Relaxed structures: GeTiO4

A uniaxial stress strained GeTiO4 along [11-20]. Positive strain is tensile. Indices refer to the conventional cell of the ordered crystal (P-3m1). The atoms and the rest of the lattice relaxed, so that the only stress is the imposed one.

GeTiO4 (P-3m1), unstable to distortion according to a learned potential, relaxed in PBEsol (Quantum ESPRESSO):
{"group": "P-3m1", "cell": {"a": 5.742, "c": 18.98}, "sites": [["Ge", "2d", "1/3", "2/3", 0.2223], ["Ge", "2d", "1/3", "2/3", 0.5281], ["O", "2d", "1/3", "2/3", 0.1307], ["O", "2d", "1/3", "2/3", 0.6196], ["O", "3e", 0, 0.5, 0], ["O", "3f", 0, 0.5, 0.5], ["O", "6i", 0.0048, 0.5024, 0.2534], ["Ti", "2d", "1/3", "2/3", 0.0357], ["Ti", "2d", "1/3", "2/3", 0.7142]]}

GeTiO4 (P-3m1), +0.75% uniaxial strain along [11-20], relaxed in PBEsol (Quantum ESPRESSO):
{"group": "C2/m", "cell": {"a": 9.908, "b": 5.785, "c": 18.939, "beta": 90.02}, "sites": [["Ge", "4i", 0.1673, 0, 0.7775], ["Ge", "4i", 0.1674, 0, 0.472], ["O", "2a", 0, 0, 0], ["O", "2c", 0, 0, 0.5], ["O", "4e", 0.25, 0.25, 0], ["O", "4f", 0.25, 0.25, 0.5], ["O", "4i", 0.0024, 0, 0.7463], ["O", "4i", 0.1674, 0, 0.8693], ["O", "4i", 0.1683, 0, 0.3803], ["O", "8j", 0.2488, 0.2462, 0.7467], ["Ti", "4i", 0.1674, 0, 0.9645], ["Ti", "4i", 0.1676, 0, 0.2855]]}

GeTiO4 (P-3m1), +1.5% uniaxial strain along [11-20], relaxed in PBEsol (Quantum ESPRESSO):
{"group": "C2/m", "cell": {"a": 9.869, "b": 5.828, "c": 18.901, "beta": 90.04}, "sites": [["Ge", "4i", 0.1675, 0, 0.7774], ["Ge", "4i", 0.1682, 0, 0.4722], ["O", "2a", 0, 0, 0], ["O", "2c", 0, 0, 0.5], ["O", "4e", 0.25, 0.25, 0], ["O", "4f", 0.25, 0.25, 0.5], ["O", "4i", 0.0015, 0, 0.7464], ["O", "4i", 0.1682, 0, 0.8694], ["O", "4i", 0.1698, 0, 0.3803], ["O", "8j", 0.248, 0.2459, 0.7466], ["Ti", "4i", 0.1682, 0, 0.9647], ["Ti", "4i", 0.1691, 0, 0.2853]]}

GeTiO4 (P-3m1), +2.25% uniaxial strain along [11-20], relaxed in PBEsol (Quantum ESPRESSO):
{"group": "C2/m", "cell": {"a": 9.832, "b": 5.871, "c": 18.859, "beta": 90.06}, "sites": [["Ge", "4i", 0.1679, 0, 0.7771], ["Ge", "4i", 0.169, 0, 0.4723], ["O", "2a", 0, 0, 0], ["O", "2c", 0, 0, 0.5], ["O", "4e", 0.25, 0.25, 0], ["O", "4f", 0.25, 0.25, 0.5], ["O", "4i", 0.0011, 0, 0.7463], ["O", "4i", 0.169, 0, 0.8694], ["O", "4i", 0.1714, 0, 0.3802], ["O", "8j", 0.2477, 0.2457, 0.7466], ["Ti", "4i", 0.169, 0, 0.9649], ["Ti", "4i", 0.1704, 0, 0.2851]]}

GeTiO4 (P-3m1), +2.25% uniaxial strain along [11-20], other dimensions held, relaxed in PBEsol (Quantum ESPRESSO):
{"group": "C2/m", "cell": {"a": 9.946, "b": 5.871, "c": 18.979, "beta": 90.0}, "sites": [["Ge", "4i", 0.1673, 0, 0.7773], ["Ge", "4i", 0.1681, 0, 0.4722], ["O", "2a", 0, 0, 0], ["O", "2c", 0, 0, 0.5], ["O", "4e", 0.25, 0.25, 0], ["O", "4f", 0.25, 0.25, 0.5], ["O", "4i", 0.0014, 0, 0.7466], ["O", "4i", 0.1682, 0, 0.8695], ["O", "4i", 0.1696, 0, 0.3801], ["O", "8j", 0.2478, 0.2459, 0.7466], ["Ti", "4i", 0.1682, 0, 0.965], ["Ti", "4i", 0.1692, 0, 0.285]]}
